Relaxed structures: Pb2STe

One point defect at a time was put into Pb2STe: Te vacancy; S-on-Te antisite. The perfect cell has 28 atoms. Its lattice was held, and the atoms relaxed.

A neutral Te vacancy in Pb2STe (R-3m), 28-atom cell, relaxed in PBE (VASP):
{"group": "R-3", "cell": {"a": 11.75, "c": 21.783}, "sites": [["Pb", "6c", 0, 0, 0.2433], ["Pb", "18f", 0.0455, 0.8172, 0.9087], ["Pb", "18f", 0.0506, 0.811, 0.4252], ["S", "3b", 0, 0, 0.5], ["S", "18f", 0.0382, 0.7969, 0.1686], ["Te", "18f", 0.0529, 0.8104, 0.6676]]}

A neutral S-on-Te antisite in Pb2STe (R-3m), 28-atom cell, relaxed in r2SCAN (VASP):
{"group": "R3", "cell": {"a": 11.702, "c": 21.621}, "sites": [["Pb", "3a", 0, 0, 0.4594], ["Pb", "3a", 0, 0, 0.9744], ["Pb", "9b", 0.0471, 0.8242, 0.1325], ["Pb", "9b", 0.0478, 0.8071, 0.6442], ["Pb", "9b", 0.1446, 0.4267, 0.4587], ["Pb", "9b", 0.1458, 0.4315, 0.9764], ["S", "3a", 0, 0, 0.2064], ["S", "3a", 0, 0, 0.7146], ["S", "9b", 0.0476, 0.8081, 0.3816], ["S", "9b", 0.1308, 0.4265, 0.7124], ["Te", "9b", 0.0486, 0.8101, 0.8822], ["Te", "9b", 0.1442, 0.4271, 0.215]]}

A neutral S-on-Te antisite in Pb2STe (R-3m), 28-atom cell, relaxed in PBE (VASP):
{"group": "R3", "cell": {"a": 11.75, "c": 21.783}, "sites": [["Pb", "3a", 0, 0, 0.4594], ["Pb", "3a", 0, 0, 0.9746], ["Pb", "9b", 0.0469, 0.8243, 0.1327], ["Pb", "9b", 0.0477, 0.8071, 0.6441], ["Pb", "9b", 0.1446, 0.4268, 0.4587], ["Pb", "9b", 0.1453, 0.4311, 0.9766], ["S", "3a", 0, 0, 0.2069], ["S", "3a", 0, 0, 0.7144], ["S", "9b", 0.0477, 0.8089, 0.3812], ["S", "9b", 0.1326, 0.4273, 0.7124], ["Te", "9b", 0.0485, 0.81, 0.8818], ["Te", "9b", 0.1439, 0.4274, 0.2151]]}
